Relaxed structures: CaLa2Pd

The outermost plane of Ca on both faces of a (100) film of CaLa2Pd was replaced by Mg, Sr or Ba. The film has 24 atoms in its cell. They relaxed, at the in-plane lattice that an earlier step gave it.

A (100) film of CaLa2Pd, about 11 Å thick (on the ordered crystal's own axes), relaxed in PBEsol:
24
Lattice="10.2465 0 0 0 6.4085 0 0 0 22.8749" pbc="T T F"
Ca 7.685 1.098 6.143
La 5.426 4.486 7.185
La 9.944 4.486 7.185
Ca 2.562 1.709 7.424
Pd 2.562 5.386 8.494
Pd 7.685 5.385 8.674
La 5.751 1.095 9.158
La 9.619 1.095 9.158
Pd 7.685 2.982 10.109
La 0.674 4.137 10.261
La 4.449 4.137 10.261
Ca 2.562 0.861 11.164
Ca 7.685 5.547 11.71
La 5.798 2.272 12.614
La 9.572 2.272 12.614
Pd 2.562 3.427 12.766
La 0.627 5.314 13.717
La 4.496 5.314 13.717
Pd 2.562 1.024 14.201
Pd 7.685 1.022 14.381
Ca 7.685 4.699 15.451
La 0.303 1.923 15.689
La 4.82 1.923 15.689
Ca 2.562 5.31 16.731

A (100) film of CaLa2Pd, about 11 Å thick (on the ordered crystal's own axes), with Mg for the outermost Ca, relaxed in PBEsol:
24
Lattice="10.2465 0 0 0 6.4085 0 0 0 23.5888" pbc="T T F"
Mg 7.685 0.91 6.779
La 5.6 4.413 7.457
La 9.77 4.413 7.457
Ca 2.562 1.788 7.838
Pd 2.562 5.35 8.787
Pd 7.685 5.278 9.135
La 5.781 1.087 9.504
La 9.589 1.087 9.504
Pd 7.685 2.918 10.613
La 0.674 4.148 10.557
La 4.45 4.148 10.557
Ca 2.562 0.834 11.474
Ca 7.685 5.574 12.114
La 5.797 2.26 13.031
La 9.573 2.26 13.031
Pd 2.562 3.491 12.975
La 0.657 5.321 14.085
La 4.466 5.321 14.085
Pd 2.562 1.131 14.454
Pd 7.685 1.059 14.802
Ca 7.685 4.62 15.751
La 0.477 1.995 16.132
La 4.646 1.995 16.132
Mg 2.562 5.498 16.809

A (100) film of CaLa2Pd, about 11 Å thick (on the ordered crystal's own axes), with Sr for the outermost Ca, relaxed in PBEsol:
24
Lattice="10.2465 0 0 0 6.4085 0 0 0 23.5888" pbc="T T F"
Sr 7.685 1.214 6.284
La 5.36 4.565 7.559
La 10.01 4.565 7.559
Ca 2.562 1.731 7.763
Pd 2.562 5.425 8.862
Pd 7.685 5.344 9.053
La 5.759 1.084 9.5
La 9.611 1.084 9.5
Pd 7.685 2.951 10.516
La 0.67 4.136 10.613
La 4.453 4.136 10.613
Ca 2.562 0.855 11.515
Ca 7.685 5.554 12.074
La 5.793 2.272 12.976
La 9.577 2.272 12.976
Pd 2.562 3.457 13.073
La 0.636 5.325 14.089
La 4.487 5.325 14.089
Pd 2.562 1.064 14.536
Pd 7.685 0.983 14.727
Ca 7.685 4.678 15.826
La 0.237 1.844 16.03
La 4.887 1.844 16.03
Sr 2.562 5.194 17.305

A (100) film of CaLa2Pd, about 11 Å thick (on the ordered crystal's own axes), with Ba for the outermost Ca, relaxed in PBEsol:
24
Lattice="10.2465 0 0 0 6.4085 0 0 0 23.5888" pbc="T T F"
Ba 7.685 1.303 6.201
La 5.318 4.615 7.57
La 10.052 4.615 7.57
Ca 2.562 1.744 7.743
Pd 2.562 5.452 8.872
Pd 7.685 5.322 9.062
La 5.757 1.073 9.489
La 9.613 1.073 9.489
Pd 7.685 2.932 10.516
La 0.664 4.154 10.626
La 4.459 4.154 10.626
Ca 2.562 0.864 11.512
Ca 7.685 5.545 12.077
La 5.787 2.254 12.962
La 9.582 2.254 12.962
Pd 2.562 3.477 13.072
La 0.634 5.336 14.1
La 4.49 5.336 14.1
Pd 2.562 1.087 14.527
Pd 7.685 0.957 14.717
Ca 7.685 4.665 15.846
La 0.195 1.793 16.019
La 4.928 1.793 16.019
Ba 2.562 5.106 17.388
